Relaxed structures: TiF3

In TiF3, one Ti atom in 8 was replaced by Mn, Co or Zr. All runs used one cell of 32 atoms, in which the atoms and the lattice relaxed.

TiF3 (Pm-3m), spin-polarized, relaxed in r2SCAN:
{"group": "Pm-3m", "cell": {"a": 3.911}, "sites": [["F", "3d", 0, 0, 0.5], ["Ti", "1a", 0, 0, 0]]}

TiF3 (Pm-3m), spin-polarized, relaxed in r2SCAN+rVV10:
{"group": "Pm-3m", "cell": {"a": 3.902}, "sites": [["F", "3d", 0, 0, 0.5], ["Ti", "1a", 0, 0, 0]]}

Mn substituting for Ti in TiF3 (Pm-3m), 1 in 8, spin-polarized, relaxed in r2SCAN:
{"group": "Pm-3m", "cell": {"a": 7.853}, "sites": [["F", "6e", 0, 0, 0.2621], ["F", "6f", 0.2488, 0.5, 0.5], ["F", "12h", 0, 0.2494, 0.5], ["Mn", "1a", 0, 0, 0], ["Ti", "1b", 0.5, 0.5, 0.5], ["Ti", "3c", 0, 0.5, 0.5], ["Ti", "3d", 0, 0, 0.5]]}

Mn substituting for Ti in TiF3 (Pm-3m), 1 in 8, spin-polarized, relaxed in PBEsol:
{"group": "Pm-3m", "cell": {"a": 7.821}, "sites": [["F", "6e", 0, 0, 0.261], ["F", "6f", 0.2497, 0.5, 0.5], ["F", "12h", 0, 0.2498, 0.5], ["Mn", "1a", 0, 0, 0], ["Ti", "1b", 0.5, 0.5, 0.5], ["Ti", "3c", 0, 0.5, 0.5], ["Ti", "3d", 0, 0, 0.5]]}

Mn substituting for Ti in TiF3 (Pm-3m), 1 in 8, spin-polarized, relaxed in r2SCAN+rVV10:
{"group": "Pm-3m", "cell": {"a": 7.834}, "sites": [["F", "6e", 0, 0, 0.2618], ["F", "6f", 0.2489, 0.5, 0.5], ["F", "12h", 0, 0.2493, 0.5], ["Mn", "1a", 0, 0, 0], ["Ti", "1b", 0.5, 0.5, 0.5], ["Ti", "3c", 0, 0.5, 0.5], ["Ti", "3d", 0, 0, 0.5]]}

Co substituting for Ti in TiF3 (Pm-3m), 1 in 8, spin-polarized, relaxed in r2SCAN:
{"group": "Pm-3m", "cell": {"a": 7.815}, "sites": [["Co", "1a", 0, 0, 0], ["F", "6e", 0, 0, 0.2607], ["F", "6f", 0.2489, 0.5, 0.5], ["F", "12h", 0, 0.2495, 0.5], ["Ti", "1b", 0.5, 0.5, 0.5], ["Ti", "3c", 0, 0.5, 0.5], ["Ti", "3d", 0, 0, 0.5]]}

Co substituting for Ti in TiF3 (Pm-3m), 1 in 8, spin-polarized, relaxed in PBEsol:
{"group": "Pm-3m", "cell": {"a": 7.781}, "sites": [["Co", "1a", 0, 0, 0], ["F", "6e", 0, 0, 0.2601], ["F", "6f", 0.2499, 0.5, 0.5], ["F", "12h", 0, 0.2502, 0.5], ["Ti", "1b", 0.5, 0.5, 0.5], ["Ti", "3c", 0, 0.5, 0.5], ["Ti", "3d", 0, 0, 0.5]]}

Co substituting for Ti in TiF3 (Pm-3m), 1 in 8, spin-polarized, relaxed in r2SCAN+rVV10:
{"group": "Pm-3m", "cell": {"a": 7.795}, "sites": [["Co", "1a", 0, 0, 0], ["F", "6e", 0, 0, 0.2602], ["F", "6f", 0.2489, 0.5, 0.5], ["F", "12h", 0, 0.249, 0.5], ["Ti", "1b", 0.5, 0.5, 0.5], ["Ti", "3c", 0, 0.5, 0.5], ["Ti", "3d", 0, 0, 0.5]]}

Zr substituting for Ti in TiF3 (Pm-3m), 1 in 8, spin-polarized, relaxed in PBEsol:
{"group": "Pm-3m", "cell": {"a": 7.889}, "sites": [["F", "6e", 0, 0, 0.2527], ["F", "6f", 0.2499, 0.5, 0.5], ["F", "12h", 0, 0.2496, 0.5], ["Ti", "1b", 0.5, 0.5, 0.5], ["Ti", "3c", 0, 0.5, 0.5], ["Ti", "3d", 0, 0, 0.5], ["Zr", "1a", 0, 0, 0]]}

Zr substituting for Ti in TiF3 (Pm-3m), 1 in 8, spin-polarized, relaxed in r2SCAN+rVV10:
{"group": "Pm-3m", "cell": {"a": 7.907}, "sites": [["F", "6e", 0, 0, 0.2509], ["F", "6f", 0.2473, 0.5, 0.5], ["F", "12h", 0, 0.2489, 0.5], ["Ti", "1b", 0.5, 0.5, 0.5], ["Ti", "3c", 0, 0.5, 0.5], ["Ti", "3d", 0, 0, 0.5], ["Zr", "1a", 0, 0, 0]]}
